Relaxed structures: GaAl3O6

One point defect at a time was put into GaAl3O6: O vacancy (site 1 of 2); O interstitial. The perfect cell has 40 atoms. Its lattice was held, and the atoms relaxed.

A neutral O interstitial in GaAl3O6 (R3), 40-atom cell, relaxed in PBEsol (VASP):
41
Lattice="0 -5.5799 -4.3737 -4.8323 2.79 -4.3737 4.8323 2.79 -4.3737" pbc="T T T"
Al -0.021 -0.002 -11.176
O 0.767 1.205 -9.855
O 0.619 -1.27 -9.809
O -1.478 0.066 -9.829
Ga -2.432 -1.416 -9.081
Ga 0.001 2.787 -9.103
Ga 2.339 -1.286 -9.007
Al -0.06 -0.002 -8.495
O 1.447 2.785 -7.716
O -3.17 -2.735 -7.624
O 1.695 -2.692 -7.629
O -0.934 -1.392 -7.617
O 3.901 -1.318 -7.568
O -3.185 -0.128 -7.634
O 1.597 -0.102 -7.606
O -0.743 1.459 -7.61
O -0.773 4.014 -7.496
Al 2.367 1.388 -6.874
Al 0.001 -2.791 -6.824
Al -2.399 1.355 -6.808
Al -2.424 -1.41 -6.364
Al 2.415 -1.393 -6.323
Al 0.002 2.783 -6.33
O 2.895 3.022 -5.986
O 0.667 -4.069 -5.501
O -1.448 -2.706 -5.451
O 0.772 -1.566 -5.465
O -1.723 0.083 -5.485
O 3.069 0.115 -5.458
O -3.802 1.408 -5.512
O 1.024 1.473 -5.476
O -1.644 2.602 -5.466
O 3.699 2.41 -4.896
Ga 0.012 0.02 -4.729
Al -0.006 -2.78 -4.109
Al -2.403 1.384 -4.14
Al 2.429 1.337 -4.022
O -0.69 1.331 -3.359
O -0.745 -1.306 -3.218
O 1.507 -0.023 -3.241
Al 0.051 -0.023 -1.998
